Relaxed structures: MgY2Ge2

In MgY2Ge2, one Y atom in 12 was replaced by Ca, La or Lu. All runs used one cell of 30 atoms, in which the atoms and the lattice relaxed.

MgY2Ge2 (P4/mbm), relaxed in PBE (VASP):
{"group": "P4/mbm", "cell": {"a": 7.28, "c": 4.248}, "sites": [["Ge", "4g", 0.1236, 0.3764, 0], ["Mg", "2a", 0, 0, 0], ["Y", "4h", 0.1774, 0.6774, 0.5]]}

Ca substituting for Y in MgY2Ge2 (P4/mbm), 1 in 12, relaxed in PBE (VASP):
{"group": "Amm2", "cell": {"a": 12.796, "b": 10.296, "c": 10.316}, "sites": [["Ca", "2b", 0.5, 0, 0.8226], ["Ge", "2a", 0, 0, 0.3767], ["Ge", "2a", 0, 0, 0.6235], ["Ge", "4c", 0.3326, 0, 0.6212], ["Ge", "4c", 0.3328, 0, 0.3751], ["Ge", "4d", 0, 0.1235, 0.9998], ["Ge", "8f", 0.332, 0.124, 0.0024], ["Mg", "4d", 0, 0.25, 0.75], ["Mg", "8f", 0.3328, 0.2497, 0.2503], ["Y", "2b", 0.5, 0, 0.1759], ["Y", "4c", 0.1663, 0, 0.1772], ["Y", "4c", 0.1665, 0, 0.8222], ["Y", "4e", 0.5, 0.1764, 0.5], ["Y", "8f", 0.1667, 0.1776, 0.5]]}

La substituting for Y in MgY2Ge2 (P4/mbm), 1 in 12, relaxed in PBE (VASP):
{"group": "Amm2", "cell": {"a": 12.818, "b": 10.31, "c": 10.363}, "sites": [["Ge", "2a", 0, 0, 0.3773], ["Ge", "2a", 0, 0, 0.6241], ["Ge", "4c", 0.3307, 0, 0.6193], ["Ge", "4c", 0.3313, 0, 0.3745], ["Ge", "4d", 0, 0.1233, 0.9996], ["Ge", "8f", 0.3304, 0.1241, 0.0032], ["La", "2b", 0.5, 0, 0.8226], ["Mg", "4d", 0, 0.2495, 0.75], ["Mg", "8f", 0.3292, 0.2484, 0.2499], ["Y", "2b", 0.5, 0, 0.179], ["Y", "4c", 0.1643, 0, 0.1777], ["Y", "4c", 0.1662, 0, 0.8227], ["Y", "4e", 0.5, 0.1768, 0.499], ["Y", "8f", 0.1649, 0.1774, 0.4998]]}

Lu substituting for Y in MgY2Ge2 (P4/mbm), 1 in 12, relaxed in PBE (VASP):
{"group": "Amm2", "cell": {"a": 12.732, "b": 10.286, "c": 10.267}, "sites": [["Ge", "2a", 0, 0, 0.376], ["Ge", "2a", 0, 0, 0.6234], ["Ge", "4c", 0.3341, 0, 0.377], ["Ge", "4c", 0.3344, 0, 0.6253], ["Ge", "4d", 0, 0.1237, 0.0001], ["Ge", "8f", 0.3342, 0.1234, 0.9988], ["Lu", "2b", 0.5, 0, 0.8227], ["Mg", "4d", 0, 0.2498, 0.25], ["Mg", "8f", 0.3347, 0.2495, 0.7501], ["Y", "2b", 0.5, 0, 0.1767], ["Y", "4c", 0.1665, 0, 0.8226], ["Y", "4c", 0.1674, 0, 0.1772], ["Y", "4e", 0.5, 0.1776, 0.5004], ["Y", "8f", 0.1673, 0.1774, 0.5001]]}
